Computed properties of PbCdSeTe (Pmm2)

The starting structure is that of CdSe (F-43m), with 1/2 of the Cd replaced by Pb and 1/2 of the Se replaced by Te in one ordered arrangement.

Method
Structure relaxed by PBE in the program VASP. Also run on that structure: the hybrid HSE06@PBE (GPAW) and GLLB-SC (GPAW). Relaxed separately: the machine-learned potential PET-OMat-S.

Computing times, on virtual CPUs of a shared server
Method | k-points | One run
PBE (VASP) | 6×6×4 | not given
GLLB-SC (GPAW) | 6×6×4 | 63 s on 2 CPUs
HSE06@PBE (GPAW) | 3×3×2 | 27 s on 2 CPUs
PET-OMat-S | n/a | under 1 s on 1 CPU
One run is the wall time to compute the 4-atom cell from scratch, at fixed geometry with those k-points, plus any analysis of its bands, orbitals and charges, which differs between methods.

A machine-learned potential finds that this structure, once disturbed, distorts and gains at least 45 meV per atom. The HSE06@PBE k-mesh misses a band edge, which was reached by a step of 0.55 eV along the PBE bands. Spin-orbit coupling is left out of the properties listed below, though the crystal holds Pb and Te. In PBE, the valence edge lies off the points of symmetry and was only roughly located, which at times puts the hole mass 10% or more off.

Structure
The crystal is orthorhombic (Pmm2). Its primitive cell in POSCAR format:
PbCdSeTe
1.0
4.5726 0 0
0 4.919 0
0 0 6.8418
Se Cd Te Pb
1 1 1 1
Direct
0 0.5 0.7255
0.5 0.5 0.5122
0.5 0 0.288
0 0 0.9743

Cd has 2 Se at 2.71 and 2 Te at 2.90 Å.

Stability
At 0 K, PBE finds it unstable against strain, though PBE in the program GPAW finds no imaginary vibration at the zone centre.

Properties
Property | Method and value
Band gap (eV) | PBE gives 0.49, HSE06@PBE gives 0.96, GLLB-SC gives 1.10
Formation energy (eV/atom) | PBE gives −0.387, PET-OMat-S gives −0.399
Volume per atom (Å³) | PBE gives 38.47, PET-OMat-S gives 38.46
Mean static permittivity | PBE gives 12.7
Harmonic-mean electron mass (m_e) | PBE gives 0.281, GLLB-SC gives 0.304
Harmonic-mean hole mass (m_e) | PBE gives 0.57, GLLB-SC gives 0.61
Mean electronic permittivity | PBE gives 8.33

In PBE the gap is indirect; the valence edge is mainly Te p and Se p; the conduction edge is mainly Cd s and Pb p.